Computed properties of CuInAu2Sn2 (R3m)

This crystal was built from AgInAu2Sn2 (R3m; itself made from AuIn2 by substitution) by replacing Ag by Cu.

How was it computed?
r2SCAN: meta-GGA DFT (our DFT code), gave the structure
PBEsol: plane-wave DFT (our DFT code), relaxed for itself

Computing times, on virtual CPUs of a shared AMD EPYC server
Method | k-points | One run
r2SCAN (our DFT code) | 9×9×9 | 1.9 min on 1 CPU
PBEsol (our DFT code) | 9×9×9 | 60 s on 1 CPU
r2SCAN (our DFT code, second run) | 9×9×9 | 68 s on 1 CPU
mBEEF (VASP) | 9×9×9 | not given
HSE06 (our DFT code) | 7×7×7 | 69 s on 6 CPUs
HSEsol (our DFT code) | 7×7×7 | 77 s on 6 CPUs
One run is the wall time to compute the 6-atom cell from scratch, at fixed geometry with those k-points, plus any analysis of its bands, orbitals and charges, which differs between methods.

The plasma energy is the unscreened one, from the bands' slopes on the Fermi surface, which was sampled on a fine grid of its own, and not on the k-mesh. It is not the plasmon's energy, which is shifted by transitions between bands. Among metals that have been measured, Drude fits to optical data mostly come within 10% of such values for simple and noble metals. They are up to about 40% lower for transition metals and their compounds, and lower still for strongly correlated ones. The mean over directions is a root mean square. Spin-orbit coupling can matter with Au: in tests on metals with 5d elements, it lowered the plasma energy by 5% typically and 17% at most. The product ρλ of resistivity and mean free path follows from the Fermi surface alone, which was sampled on a fine grid of its own, and not on the k-mesh. It assumes one mean free path λ for all electrons, and gives neither ρ nor λ by itself. The smaller it is, the less resistivity a thin film's or wire's surfaces add. As a guide to real films it is rough: among metals that have been measured, fits to resistivity against thickness match it for some, and are larger for most, at times tenfold. The mean over directions is a harmonic one. Spin-orbit coupling can matter with Au: in tests on W and Pt, it raised ρλ by 10 to 25%.

Where are the atoms?
The crystal is trigonal, R3m (No. 160, hexagonal axes), with a = 4.535 Å, c = 22.417 Å. Its sites are Cu 3a (0, 0, 0.1258); In 3a (0, 0, 0.6245); Sn 3a (0, 0, 0.8667), 3a (0, 0, 0.3811); Au 3a (0, 0, 0.0020), 3a (0, 0, 0.4999).

What is known of its stability?
At 0 K, PBEsol finds it unstable against strain.

What does the calculation predict?
Method | Formation energy (eV/atom) | Volume per atom (Å³) | Drude plasma energy (mean over directions), in eV | Resistivity times mean free path, ρλ (mean over directions), in 10⁻¹⁶ Ω m²
r2SCAN | −0.087 | 22.18 | 6.43 | 13.3
PBEsol | −0.108 | 21.83 | 6.38 | 12.8

It has no band gap in r2SCAN. It has none in HSE06 or HSEsol either.